Tetragonal CoTa2O6 from first principles

The starting structure is Crystallography Open Database 1530640.

VASP relaxed the atoms and the lattice in PBE+U, with PBE PAW potentials (O, Co, Ta_pv), a 520 eV cutoff, Gaussian smearing of 0.05 eV, U = 3.32 eV on Co d and 5×5×3 k-points along the computed cell's own vectors. r2SCAN was run once at that geometry, with no U, from the same starting spins. The spins are collinear and spin–orbit coupling is left out, so no moment has an orbital part. An atom's moment is the part within a sphere round it, so the atoms' moments needn't add up to the cell's. In a test, such moments on V to Ni lay typically 0.2 to 0.4 μB from measured ordered moments. In a test, a search of spin orders like the one below ended with antiparallel spins for three in four known antiferromagnets, and with parallel ones for seven in eight ferromagnets.

Computing times, on virtual CPUs of a shared server
Method | k-points | Work | Runs | Total CPU time
PBE+U (VASP) | 5×5×3 | 1 cell of 18 atoms, relaxed | 3 | 26 min
r2SCAN (VASP) | 5×5×3 | 1 cell of 18 atoms, fixed geometry | 1 | 19 min
A total includes any relaxation, mostly from another method's geometry, and further runs for band edges, spin states, other properties or references, whose cells and meshes can differ.

The PBE+U formation energy is against the pure elements, each relaxed by the same method but with no U on Co. It includes the fitted corrections of Wang et al. (2021) that the Materials Project uses: −0.687 eV for each O and −1.638 eV for each Co. In a test on known compounds, such values lay typically 0.05 eV per atom from measured enthalpies, and over 0.18 in one case of ten. It doesn't show whether the crystal is stable against other compounds.

Property | Method and value
Net spin moment of the 18-atom cell | PBE+U gives 6.00 μB, r2SCAN gives 6.00 μB
Formation energy | PBE+U gives −2.925 eV/atom
Volume | PBE+U gives 11.77 Å³ per atom

In PBE+U the state given has parallel spins, and a gap at the computed k-points. Its spins started with sizes of 4 μB on Co. The crystal was first relaxed from a start with parallel spins, and one other pattern of signs was then tried at that geometry. The first state is the one given. The other had antiparallel spins that cancel, and lay within 1 meV per atom of Co of it, above or below. So small a difference leaves the true order open. The relaxation kept the symmetry of the atoms and their starting spins. Any distortions of under 0.02 Å were then averaged out.

The crystal is tetragonal, P42/mnm (No. 136), with a = 4.799 Å, c = 9.199 Å. These and the sites are of the conventional cell, and the computed one has 18 atoms.

Element | Site | Position | Spin moment in PBE+U (μB) | Spin moment in r2SCAN (μB)
O | 4f | 0.3114, 0.3114, 0 | 0.02 | 0.03
O | 8j | 0.2954, 0.2954, 0.3233 | 0.03 | 0.04
Co | 2a | 0, 0, 0 | 2.73 | 2.70
Ta | 4e | 0, 0, 0.3307 | 0.02 | 0.02

The measured lattice constant a is 4.736 Å (Huang et al., 2026; the middle of 5 reports), while PBE+U gives 4.799 Å. The measured lattice constant c is 9.173 Å (Huang et al., 2026; the middle of 5 reports), while PBE+U gives 9.199 Å.